Relaxed structures: Ti3IrRh2

In Ti3IrRh2, every Ir atom was replaced by Ni, Cu or Au. Each began in the structure of Ti3IrRh2, and the atoms and the lattice relaxed within its symmetry.

Ti3IrRh2 (P4/mmm), relaxed in HSE06:
{"group": "P4/mmm", "cell": {"a": 2.942, "c": 10.165}, "sites": [["Ir", "1d", 0.5, 0.5, 0.5], ["Rh", "2h", 0.5, 0.5, 0.1811], ["Ti", "1a", 0, 0, 0], ["Ti", "2g", 0, 0, 0.3331]]}

Ti3IrRh2 (P4/mmm), relaxed in HISS:
{"group": "P4/mmm", "cell": {"a": 2.947, "c": 10.108}, "sites": [["Ir", "1d", 0.5, 0.5, 0.5], ["Rh", "2h", 0.5, 0.5, 0.1883], ["Ti", "1a", 0, 0, 0], ["Ti", "2g", 0, 0, 0.333]]}

Ti3NiRh2 (P4/mmm), unstable to distortion according to a learned potential, relaxed in HSE06:
{"group": "P4/mmm", "cell": {"a": 2.983, "c": 9.556}, "sites": [["Ni", "1d", 0.5, 0.5, 0.5], ["Rh", "2h", 0.5, 0.5, 0.1661], ["Ti", "1a", 0, 0, 0], ["Ti", "2g", 0, 0, 0.3434]]}

Ti3NiRh2 (P4/mmm), unstable to distortion according to a learned potential, relaxed in HISS:
{"group": "P4/mmm", "cell": {"a": 2.975, "c": 9.53}, "sites": [["Ni", "1d", 0.5, 0.5, 0.5], ["Rh", "2h", 0.5, 0.5, 0.1648], ["Ti", "1a", 0, 0, 0], ["Ti", "2g", 0, 0, 0.3442]]}

Ti3CuRh2 (P4/mmm), unstable to distortion according to a learned potential, relaxed in PBEsol:
{"group": "P4/mmm", "cell": {"a": 3.052, "c": 9.206}, "sites": [["Cu", "1d", 0.5, 0.5, 0.5], ["Rh", "2h", 0.5, 0.5, 0.1676], ["Ti", "1a", 0, 0, 0], ["Ti", "2g", 0, 0, 0.3365]]}

Ti3CuRh2 (P4/mmm), unstable to distortion according to a learned potential, relaxed in HSE06:
{"group": "P4/mmm", "cell": {"a": 3.016, "c": 9.557}, "sites": [["Cu", "1d", 0.5, 0.5, 0.5], ["Rh", "2h", 0.5, 0.5, 0.1614], ["Ti", "1a", 0, 0, 0], ["Ti", "2g", 0, 0, 0.3367]]}

Ti3CuRh2 (P4/mmm), unstable to distortion according to a learned potential, relaxed in HISS:
{"group": "P4/mmm", "cell": {"a": 2.987, "c": 9.681}, "sites": [["Cu", "1d", 0.5, 0.5, 0.5], ["Rh", "2h", 0.5, 0.5, 0.1581], ["Ti", "1a", 0, 0, 0], ["Ti", "2g", 0, 0, 0.3364]]}

Ti3AuRh2 (P4/mmm), spin-polarized, relaxed in PBEsol:
{"group": "P4/mmm", "cell": {"a": 2.918, "c": 10.639}, "sites": [["Au", "1d", 0.5, 0.5, 0.5], ["Rh", "2h", 0.5, 0.5, 0.1529], ["Ti", "1a", 0, 0, 0], ["Ti", "2g", 0, 0, 0.3167]]}

Ti3AuRh2 (P4/mmm), spin-polarized, relaxed in HISS (doubtful):
{"group": "P4/mmm", "cell": {"a": 2.954, "c": 10.745}, "sites": [["Au", "1d", 0.5, 0.5, 0.5], ["Rh", "2h", 0.5, 0.5, 0.1414], ["Ti", "1a", 0, 0, 0], ["Ti", "2g", 0, 0, 0.3141]]}

Ti3NiRh2 (P4/mmm), held on the lattice of Ti3IrRh2, relaxed in r2SCAN:
{"group": "P4/mmm", "cell": {"a": 2.936, "c": 10.278}, "sites": [["Ni", "1d", 0.5, 0.5, 0.5], ["Rh", "2h", 0.5, 0.5, 0.1749], ["Ti", "1a", 0, 0, 0], ["Ti", "2g", 0, 0, 0.3412]]}

Ti3NiRh2 (P4/mmm), held on the lattice of Ti3IrRh2, relaxed in PBEsol:
{"group": "P4/mmm", "cell": {"a": 2.915, "c": 10.224}, "sites": [["Ni", "1d", 0.5, 0.5, 0.5], ["Rh", "2h", 0.5, 0.5, 0.1731], ["Ti", "1a", 0, 0, 0], ["Ti", "2g", 0, 0, 0.3408]]}

Ti3NiRh2 (P4/mmm), held on the lattice of Ti3IrRh2, relaxed in HSE06:
{"group": "P4/mmm", "cell": {"a": 2.941, "c": 10.169}, "sites": [["Ni", "1d", 0.5, 0.5, 0.5], ["Rh", "2h", 0.5, 0.5, 0.1801], ["Ti", "1a", 0, 0, 0], ["Ti", "2g", 0, 0, 0.3422]]}

Ti3NiRh2 (P4/mmm), held on the lattice of Ti3IrRh2, relaxed in HISS:
{"group": "P4/mmm", "cell": {"a": 2.946, "c": 10.114}, "sites": [["Ni", "1d", 0.5, 0.5, 0.5], ["Rh", "2h", 0.5, 0.5, 0.1819], ["Ti", "1a", 0, 0, 0], ["Ti", "2g", 0, 0, 0.3428]]}
